Relaxed structures: NiAl3

The amount of Cd in NiAl3 was varied, by putting it in place of one Al atom (3-fold site) in cells of 36, 16 and 8 atoms. In each cell the atoms and the lattice relaxed.

Cd substituting for Al (3-fold site) in NiAl3 (R-3m), 3.7% Cd, relaxed in PBE (VASP):
36
Lattice="-4.3009 -7.4494 0 -4.3073 7.4531 -0.0002 -2.8682 -3.3103 -8.2865" pbc="T T T"
Al -7.199 -5.776 -8.261
Al -7.173 4.141 -8.281
Al -10.038 -0.86 -8.235
Al -8.575 1.674 -8.235
Al -7.174 -7.427 -6.014
Al -8.593 -4.971 -6.012
Al -5.757 -4.972 -6.014
Al -10.052 -2.489 -5.953
Al -7.174 -2.477 -5.984
Al -4.296 -2.486 -5.969
Al -8.605 0.002 -5.972
Al -5.742 0.002 -5.984
Al -7.171 2.5 -5.953
Ni -5.739 -6.619 -4.157
Ni -4.42 -4.2 -4.19
Ni -7.172 -4.136 -4.158
Ni -2.874 -1.521 -4.19
Ni -4.305 0.829 -4.158
Ni -5.622 3.246 -4.186
Ni -8.608 -1.655 -4.137
Ni -5.736 -1.655 -4.141
Ni -7.172 0.833 -4.137
Al -4.317 -5.818 -2.305
Al -5.766 -3.31 -2.307
Al -7.173 -0.825 -2.298
Al -4.318 -0.801 -2.307
Al -1.421 -0.802 -2.305
Al -5.722 1.632 -2.303
Al -2.871 1.658 -2.322
Al -4.274 4.139 -2.303
Cd -2.863 -3.313 -2.227
Al -5.744 0.006 -0.002
Al -2.866 0.006 -0.005
Al -4.305 2.486 -0.002
Al -1.438 2.48 -0.005
Al -2.878 4.972 -0.002

Cd substituting for Al (3-fold site) in NiAl3 (R-3m), 8.33% Cd, relaxed in PBE (VASP):
{"group": "R3m", "cell": {"a": 5.752, "c": 25.125}, "sites": [["Al", "3a", 0, 0, 0.7591], ["Al", "3a", 0, 0, 0.9988], ["Al", "9b", 0.0003, 0.5001, 0.7599], ["Al", "9b", 0.1674, 0.3348, 0.5726], ["Al", "9b", 0.1701, 0.3401, 0.3354], ["Cd", "3a", 0, 0, 0.2453], ["Ni", "3a", 0, 0, 0.5002], ["Ni", "9b", 0.0122, 0.5061, 0.4976]]}

Cd substituting for Al (3-fold site) in NiAl3 (R-3m), 16.7% Cd, relaxed in PBE (VASP):
8
Lattice="1.4462 2.5049 0 -1.4462 2.5049 0 0 1.6699 16.9791" pbc="T T T"
Al 0 3.34 2.21
Ni 0 1.67 3.962
Cd 0 5.01 6.162
Al 0 3.34 8.703
Al 0 1.67 10.997
Ni 0 5.01 12.819
Al 0 3.34 14.641
Al 0 1.67 16.912

Cd substituting for Al (3-fold site) in NiAl3 (R-3m), 16.7% Cd, relaxed in r2SCAN (VASP):
8
Lattice="1.4233 2.4652 0 -1.4233 2.4652 0 0 1.6435 16.9009" pbc="T T T"
Al 0 3.287 2.204
Ni 0 1.643 3.952
Cd 0 4.93 6.13
Al 0 3.287 8.657
Al 0 1.643 10.94
Ni 0 4.931 12.758
Al 0 3.287 14.576
Al 0 1.643 16.837
